Relaxed structures: VMo2

Films of VMo2 were cut with (001), (010) or (110) faces. Each has the bulk's composition, and bare surfaces. Indices refer to the conventional cell of the ordered crystal (Cmcm). On the cubic axes of the simpler crystal in which V and Mo aren't told apart, (001) is of the type {110}, (010) is of the type {110} and (110) is of the type {611}. The in-plane lattice was held at the bulk's, and all atoms relaxed.

VMo2 (Cmcm), relaxed in r2SCAN+SOC:
{"group": "Cmcm", "cell": {"a": 3.092, "b": 13.107, "c": 4.373}, "sites": [["Mo", "4c", 0, 0.2493, 0.75], ["Mo", "4c", 0, 0.4179, 0.25], ["V", "4c", 0, 0.0814, 0.25]]}

The (001) surface of VMo2 (Cmcm), 13.0 Å film, relaxed in r2SCAN:
18
Lattice="6.732 0.001 0 -0.7106 3.0095 0 0 0 23.8639" pbc="T T F"
Mo 5.328 1.258 6.523
Mo 2.855 2.263 6.512
V 1.027 0.243 6.596
Mo 3.198 0.755 8.631
Mo 0.688 1.751 8.656
V 4.966 2.761 8.654
V 1.044 0.246 10.849
Mo 5.328 1.258 10.844
Mo 2.837 2.259 10.846
Mo 3.184 0.752 13.018
Mo 0.693 1.752 13.02
V 4.978 2.764 13.015
V 1.056 0.249 15.21
Mo 5.334 1.259 15.207
Mo 2.824 2.255 15.233
Mo 0.693 1.752 17.341
V 4.994 2.768 17.268
Mo 3.167 0.748 17.352

The (001) surface of VMo2 (Cmcm), 13.0 Å film, relaxed in PBEsol:
18
Lattice="6.6834 0 0 -0.7059 2.9895 0 0 0 23.8639" pbc="T T F"
Mo 2.828 2.246 6.547
V 1.024 0.242 6.63
Mo 5.291 1.249 6.562
Mo 3.175 0.75 8.654
Mo 0.682 1.739 8.679
V 4.929 2.742 8.674
V 1.036 0.245 10.855
Mo 5.291 1.249 10.85
Mo 2.815 2.243 10.853
Mo 3.163 0.747 13.011
Mo 0.686 1.74 13.014
V 4.941 2.745 13.009
V 1.049 0.248 15.19
Mo 5.296 1.25 15.185
Mo 2.803 2.24 15.21
V 4.954 2.748 17.234
Mo 3.149 0.744 17.317
Mo 0.687 1.74 17.302

The (001) surface of VMo2 (Cmcm), 13.0 Å film, relaxed in r2SCAN+SOC:
18
Lattice="6.7335 0.0012 0 -0.7107 3.0097 0 0 0 23.8639" pbc="T T F"
Mo 5.33 1.259 6.524
Mo 2.855 2.263 6.512
V 1.028 0.243 6.596
Mo 3.198 0.755 8.631
Mo 0.688 1.751 8.657
V 4.967 2.762 8.653
V 1.044 0.247 10.849
Mo 5.329 1.258 10.844
Mo 2.838 2.259 10.846
Mo 3.185 0.752 13.018
Mo 0.693 1.752 13.02
V 4.979 2.764 13.015
V 1.056 0.249 15.21
Mo 5.335 1.26 15.207
Mo 2.824 2.256 15.233
Mo 0.693 1.752 17.34
V 4.995 2.768 17.268
Mo 3.168 0.748 17.352

The (010) surface of VMo2 (Cmcm), 13.0 Å film, relaxed in r2SCAN:
12
Lattice="4.3733 0 0 0 3.0923 0 0 0 23.8878" pbc="T T F"
Mo 1.093 1.546 6.515
V 3.28 0 6.575
Mo 1.093 0 8.656
Mo 3.28 1.546 8.674
Mo 3.28 0 10.872
V 1.093 1.546 10.883
Mo 1.093 0 13.016
V 3.28 1.546 13.005
Mo 3.28 0 15.231
Mo 1.093 1.546 15.214
V 1.093 0 17.312
Mo 3.28 1.546 17.373

The (010) surface of VMo2 (Cmcm), 13.0 Å film, relaxed in PBEsol:
12
Lattice="4.3454 0 0 0 3.0718 0 0 0 23.8878" pbc="T T F"
V 3.259 0 6.611
Mo 1.086 1.536 6.553
Mo 1.086 0 8.681
Mo 3.259 1.536 8.694
Mo 3.259 0 10.88
V 1.086 1.536 10.889
Mo 1.086 0 13.008
V 3.259 1.536 12.999
Mo 3.259 0 15.206
Mo 1.086 1.536 15.193
V 1.086 0 17.277
Mo 3.259 1.536 17.334

The (010) surface of VMo2 (Cmcm), 13.0 Å film, relaxed in r2SCAN+SOC:
12
Lattice="4.3738 0 0 0 3.0925 0 0 0 23.8878" pbc="T T F"
Mo 1.093 1.546 6.514
V 3.28 0 6.577
Mo 1.093 0 8.657
Mo 3.28 1.546 8.674
Mo 3.28 0 10.872
V 1.093 1.546 10.883
Mo 1.093 0 13.016
V 3.28 1.546 13.005
Mo 3.28 0 15.231
Mo 1.093 1.546 15.214
V 1.093 0 17.311
Mo 3.28 1.546 17.374

The (110) surface of VMo2 (Cmcm), 12.0 Å film, relaxed in r2SCAN:
24
Lattice="4.3733 0 0 0 6.732 0 0 0 24.4709" pbc="T T F"
V 3.28 5.719 6.697
Mo 1.093 3.08 7.129
Mo 3.28 1.384 7.503
Mo 1.093 6.055 7.951
Mo 3.28 3.91 8.408
V 1.093 1.759 9.051
V 3.28 6.424 9.498
Mo 1.093 4.26 9.964
Mo 3.28 2.116 10.496
Mo 1.093 0.004 10.991
Mo 3.28 4.598 11.475
V 1.093 2.455 11.982
V 3.28 0.389 12.489
Mo 1.093 4.979 12.995
Mo 3.28 2.84 13.48
Mo 1.093 0.728 13.975
Mo 3.28 5.316 14.507
V 1.093 3.152 14.972
V 3.28 1.085 15.42
Mo 1.093 5.666 16.063
Mo 3.28 3.521 16.52
Mo 1.093 1.46 16.968
Mo 3.28 6.496 17.342
V 1.093 3.858 17.774

The (110) surface of VMo2 (Cmcm), 12.0 Å film, relaxed in PBEsol:
24
Lattice="4.3454 0 0 0 6.6834 0 0 0 24.4709" pbc="T T F"
V 3.259 5.696 6.738
Mo 1.086 3.114 7.164
Mo 3.259 1.379 7.533
Mo 1.086 6.01 7.985
Mo 3.259 3.879 8.441
V 1.086 1.746 9.062
V 3.259 6.373 9.511
Mo 1.086 4.228 9.983
Mo 3.259 2.1 10.505
Mo 1.086 0.014 11
Mo 3.259 4.571 11.481
V 1.086 2.439 11.988
V 3.259 0.384 12.482
Mo 1.086 4.936 12.99
Mo 3.259 2.81 13.471
Mo 1.086 0.724 13.966
Mo 3.259 5.279 14.488
V 1.086 3.134 14.96
V 3.259 1.078 15.409
Mo 1.086 5.628 16.03
Mo 3.259 3.497 16.486
Mo 1.086 1.444 16.938
Mo 3.259 6.393 17.306
V 1.086 3.811 17.733

The (110) surface of VMo2 (Cmcm), 12.0 Å film, relaxed in r2SCAN+SOC:
24
Lattice="4.3738 0 0 0 6.7335 0 0 0 24.4709" pbc="T T F"
V 3.28 5.72 6.696
Mo 1.093 3.083 7.128
Mo 3.28 1.383 7.502
Mo 1.093 6.055 7.95
Mo 3.28 3.91 8.408
V 1.093 1.758 9.05
V 3.28 6.424 9.497
Mo 1.093 4.26 9.964
Mo 3.28 2.116 10.496
Mo 1.093 0.004 10.99
Mo 3.28 4.599 11.475
V 1.093 2.456 11.982
V 3.28 0.389 12.488
Mo 1.093 4.98 12.996
Mo 3.28 2.841 13.481
Mo 1.093 0.729 13.975
Mo 3.28 5.318 14.507
V 1.093 3.154 14.974
V 3.28 1.086 15.42
Mo 1.093 5.669 16.063
Mo 3.28 3.523 16.521
Mo 1.093 1.462 16.969
Mo 3.28 6.495 17.343
V 1.093 3.859 17.775
